Relaxed structures: TlInTe2

In TlInTe2, every Tl atom was replaced by Na, K or Rb. Each began in the structure of TlInTe2, and the atoms and the lattice relaxed within its symmetry.

TlInTe2 (I4/mcm), relaxed in PBEsol:
{"group": "I4/mcm", "cell": {"a": 8.405, "c": 7.132}, "sites": [["In", "4b", 0, 0.5, 0.25], ["Te", "8h", 0.1846, 0.3154, 0.5], ["Tl", "4a", 0, 0, 0.25]]}

NaInTe2 (I4/mcm), relaxed in PBEsol:
{"group": "I4/mcm", "cell": {"a": 8.219, "c": 7.124}, "sites": [["In", "4b", 0, 0.5, 0.25], ["Na", "4a", 0, 0, 0.25], ["Te", "8h", 0.1882, 0.3118, 0.5]]}

KInTe2 (I4/mcm), relaxed in PBEsol:
{"group": "I4/mcm", "cell": {"a": 8.554, "c": 7.271}, "sites": [["In", "4b", 0, 0.5, 0.25], ["K", "4a", 0, 0, 0.25], ["Te", "8h", 0.1787, 0.3213, 0.5]]}

KInTe2 (I4/mcm), held on the lattice of TlInTe2, relaxed in PBEsol:
{"group": "I4/mcm", "cell": {"a": 8.405, "c": 7.132}, "sites": [["In", "4b", 0, 0.5, 0.25], ["K", "4a", 0, 0, 0.25], ["Te", "8h", 0.1829, 0.3171, 0.5]]}
